Relaxed structures: Mg2SnGeN4

In Mg2SnGeN4, one Mg atom in 8 was replaced by Cu, In or Au. All runs used one cell of 32 atoms, in which the atoms and the lattice relaxed.

Mg2SnGeN4 (Pmn21), relaxed in PBEsol:
{"group": "Pmn2_1", "cell": {"a": 6.53, "b": 5.868, "c": 5.333}, "sites": [["Ge", "2a", 0, 0.6661, 0.9943], ["Mg", "4b", 0.249, 0.1657, 0.0006], ["N", "2a", 0, 0.3638, 0.1074], ["N", "2a", 0, 0.6691, 0.6448], ["N", "4b", 0.2339, 0.8244, 0.1071], ["Sn", "2a", 0, 0.3463, 0.4968]]}

Cu substituting for Mg in Mg2SnGeN4 (Pmn21), 1 in 8, spin-polarized, relaxed in r2SCAN:
32
Lattice="-0.0005 5.8592 5.3484 -0.0061 -5.8498 5.338 6.4865 0.0078 5.3392" pbc="T T T"
N 0.004 1.931 1.899
Sn 0.014 -2.016 2.672
Mg 1.632 0.953 2.691
N 3.165 -1.91 4.548
N 0.062 -2.131 4.765
N 1.519 1.03 4.777
Cu 1.592 -1.008 5.34
Mg 4.833 -0.947 5.342
Ge 0.012 -3.916 5.381
Ge -0.001 1.952 5.384
Sn 3.24 2.027 5.369
N 3.235 -3.712 7.436
N 4.759 -1.017 7.44
N 3.244 2.145 7.443
N 1.724 4.837 7.396
N 1.717 -1.014 7.481
Sn -0.001 -2.028 8.033
Ge 3.24 -1.945 8.047
Mg 1.625 0.974 8.001
Mg 4.855 0.98 8.022
Ge 3.225 3.919 8.021
N 3.277 -1.93 9.91
N 4.971 -4.803 10.103
N 1.518 1.035 10.104
N 4.958 1.052 10.116
N 6.454 3.732 10.113
Mg 1.612 -0.965 10.647
Mg 4.904 -0.941 10.693
Sn 3.223 2.046 10.713
N 6.482 1.957 12.582
N 4.755 -1.015 12.788
Mg 4.857 0.988 13.357

Cu substituting for Mg in Mg2SnGeN4 (Pmn21), 1 in 8, spin-polarized, relaxed in PBEsol:
32
Lattice="-0.0009 5.8716 5.353 -0.0126 -5.8598 5.3401 6.4735 0.0124 5.3383" pbc="T T T"
N 0.005 1.932 1.903
Sn 0.015 -2.021 2.678
Mg 1.63 0.95 2.698
N 3.144 -1.903 4.55
N 0.069 -2.129 4.775
N 1.518 1.016 4.787
Mg 4.815 -0.942 5.343
Ge 0.009 -3.921 5.383
Cu 1.584 -0.991 5.361
Ge -0.003 1.957 5.389
Sn 3.234 2.036 5.371
N 3.221 -3.719 7.435
N 4.749 -1.012 7.441
N 3.235 2.151 7.445
N 1.716 4.851 7.395
N 1.704 -1.013 7.469
Sn -0.008 -2.035 8.035
Ge 3.23 -1.949 8.042
Mg 1.619 0.975 8.001
Mg 4.844 0.984 8.026
Ge 3.216 3.928 8.023
N 3.269 -1.929 9.911
N 4.954 -4.81 10.104
N 1.512 1.036 10.104
N 4.941 1.058 10.119
N 6.437 3.744 10.114
Mg 1.602 -0.964 10.651
Mg 4.898 -0.933 10.699
Sn 3.209 2.061 10.715
N 6.464 1.968 12.588
N 4.739 -1.008 12.793
Mg 4.842 0.994 13.362

In substituting for Mg in Mg2SnGeN4 (Pmn21), 1 in 8, relaxed in r2SCAN:
32
Lattice="-0.001 5.8724 5.3702 -0.0008 -5.8729 5.3708 6.6221 -0.0004 5.3694" pbc="T T T"
Mg 1.662 0.993 2.643
N 3.352 -1.971 4.57
N 1.538 1.093 4.753
In 1.644 -0.964 5.38
Mg 4.984 -0.967 5.373
Sn 3.339 2.029 5.39
N 0.003 1.927 7.271
N 6.615 1.951 7.274
N 3.319 -3.733 7.479
N 4.836 -1.033 7.471
N 3.31 2.132 7.48
N 1.771 4.839 7.487
N 1.765 -1.029 7.553
Sn 6.61 -2.022 8.02
Ge 3.332 -1.968 8.105
Mg 1.66 1.003 8.089
Mg 4.96 0.974 8.051
Ge 3.309 3.914 8.051
N 3.311 -1.941 9.966
N 6.577 -2.161 10.129
N 5.093 -4.841 10.16
N 1.542 1.036 10.185
N 5.095 1.026 10.157
N 6.616 3.738 10.186
Mg 1.651 -0.982 10.738
Mg 4.955 -0.973 10.739
Ge 6.62 -3.942 10.781
Sn 3.329 1.984 10.765
Ge 6.6 1.964 10.778
N 4.841 -1.035 12.844
Mg 4.964 0.972 13.426
Sn 6.587 -2.03 13.472

In substituting for Mg in Mg2SnGeN4 (Pmn21), 1 in 8, relaxed in PBEsol:
32
Lattice="-0.0008 5.8812 5.3736 -0.0007 -5.8812 5.3736 6.6173 0 5.3727" pbc="T T T"
Mg 1.662 0.992 2.646
N 3.349 -1.972 4.575
N 1.54 1.087 4.757
Ge 0 -3.942 5.414
In 1.642 -0.968 5.385
Mg 4.982 -0.966 5.377
Sn 3.337 2.034 5.394
N 0.003 1.931 7.277
N 6.612 1.954 7.28
N 3.316 -3.741 7.483
N 4.835 -1.031 7.475
N 3.308 2.134 7.484
N 1.767 4.85 7.489
N 1.762 -1.028 7.554
Sn 6.606 -2.025 8.025
Ge 3.33 -1.974 8.107
Mg 1.659 1.004 8.093
Mg 4.956 0.975 8.056
Ge 3.305 3.918 8.055
N 3.308 -1.944 9.971
N 6.572 -2.159 10.135
N 5.089 -4.847 10.165
N 1.542 1.036 10.19
N 5.089 1.027 10.162
N 6.613 3.745 10.191
Mg 1.65 -0.982 10.745
Mg 4.952 -0.972 10.747
Sn 3.326 1.991 10.771
Ge 6.596 1.969 10.785
N 4.838 -1.033 12.852
Mg 4.96 0.974 13.435
Sn 6.582 -2.034 13.479

Au substituting for Mg in Mg2SnGeN4 (Pmn21), 1 in 8, spin-polarized, relaxed in r2SCAN:
32
Lattice="-0.0231 5.948 5.3341 0.0442 -5.9283 5.3121 6.5608 -0.0274 5.3356" pbc="T T T"
Sn 0.026 -2.07 2.708
Mg 1.613 0.968 2.653
N 1.462 1.279 4.727
Au 1.967 -0.683 5.22
Mg 4.901 -0.997 5.338
Sn 3.3 2.072 5.348
N 6.541 1.926 7.226
N 3.302 -3.792 7.438
N 4.858 -1.076 7.434
N 3.276 2.145 7.416
N 1.753 4.876 7.437
N 1.806 -1.041 7.515
Ge 3.346 -2.01 8.035
Mg 4.897 0.948 7.994
Mg 1.631 0.997 7.968
Ge 3.275 3.915 8.007
N 3.319 -1.949 9.89
N 3.336 3.821 9.879
N 5.036 -4.928 10.081
N 6.505 -2.266 10.075
N 1.505 1.013 10.084
N 5.004 1.027 10.102
N 6.502 3.792 10.073
Mg 1.646 -0.999 10.628
Mg 5.001 -0.991 10.648
Ge 6.571 -4.002 10.671
Sn 3.243 1.971 10.701
Ge 6.471 2.036 10.706
N 6.541 1.961 12.555
N 4.844 -1.065 12.751
Sn 6.582 -2.095 13.298
Mg 4.913 0.959 13.323

Au substituting for Mg in Mg2SnGeN4 (Pmn21), 1 in 8, spin-polarized, relaxed in PBEsol:
32
Lattice="-0.0285 5.9548 5.3441 0.0538 -5.9307 5.3171 6.5513 -0.0335 5.3458" pbc="T T T"
Sn 0.031 -2.07 2.703
Mg 1.608 0.959 2.663
N 1.452 1.262 4.738
Au 1.953 -0.696 5.213
Mg 4.893 -0.994 5.349
Sn 3.287 2.068 5.363
N 6.532 1.925 7.242
N 3.302 -3.799 7.449
N 4.859 -1.075 7.445
N 3.27 2.142 7.433
N 1.749 4.881 7.435
N 1.811 -1.037 7.521
Sn 0.035 -2.065 7.975
Ge 3.342 -2.013 8.046
Mg 4.887 0.946 8.01
Mg 1.627 0.992 7.98
Ge 3.266 3.915 8.019
N 3.33 -1.955 9.908
N 3.314 3.832 9.9
N 5.036 -4.926 10.095
N 6.528 -2.254 10.089
N 1.503 1.014 10.097
N 4.991 1.024 10.119
N 6.485 3.792 10.093
Mg 1.654 -0.998 10.634
Ge 6.574 -4.002 10.689
Mg 5.007 -0.991 10.67
Sn 3.236 1.976 10.722
Ge 6.457 2.035 10.727
N 6.531 1.958 12.579
N 4.849 -1.065 12.774
Mg 4.903 0.958 13.348
